Trigonal CdHgSbCl from first principles

This crystal was derived from CdHgPCl (P3m1; itself made from CdTe by substitution) by replacing P by Sb.

We optimised the atoms and lattice with plane-wave PBE in Quantum ESPRESSO, keeping the symmetry. For comparison we relaxed it with the machine-learned potential MACE-MPA-0 and AM05 (VASP).

Computing times, on virtual CPUs of a shared server
Method | k-points | One run
PBE (Quantum ESPRESSO) | 11×11×6 | 1.9 min on 6 CPUs
AM05 (VASP) | 11×11×6 | not given
SCAN (GPAW) | 11×11×6 | not given
HSE06 (VASP) | 6×6×3 | not given
MACE-MPA-0 | n/a | under 1 s on 1 CPU
One run is the wall time to compute the 4-atom cell from scratch, at fixed geometry with those k-points, plus any analysis of its bands, orbitals and charges, which differs between methods.

A machine-learned potential finds that this structure, once disturbed, distorts and gains at least 37 meV per atom. The density of states is a broadened average over interpolated bands, and can be 20% or more from the value at the Fermi level itself. The Fermi velocity is from interpolated bands, which at times puts it 10 to 20% too low.

The crystal is trigonal (P3m1). Its primitive cell in JSON:
{"lattice_angstrom": [[4.8171, 0.0, 0.0], [-2.4085, 4.1717, 0.0], [0.0, 0.0, 7.1413]], "species": ["Sb", "Cl", "Cd", "Hg"], "fractional": [[0.3333, 0.6667, 0.4085], [0.6667, 0.3333, 0.8501], [0.6667, 0.3333, 0.4635], [0.3333, 0.6667, 0.0279]]}

At 0 K, MACE-MPA-0 finds it unstable, with imaginary vibration in a supercell of 32 atoms (down to 44i cm⁻¹).

Formation energy (eV/atom): PBE gives −0.250, MACE-MPA-0 gives −0.274, AM05 gives −0.189
Volume per atom (Å³): PBE gives 35.88, MACE-MPA-0 gives 35.25, AM05 gives 34.14
Density of states at E_F (states/eV per atom): PBE gives 0.23, AM05 gives 0.22
Mean Fermi velocity (10⁵ m/s): PBE gives 3.6, AM05 gives 3.9

It has no band gap in PBE.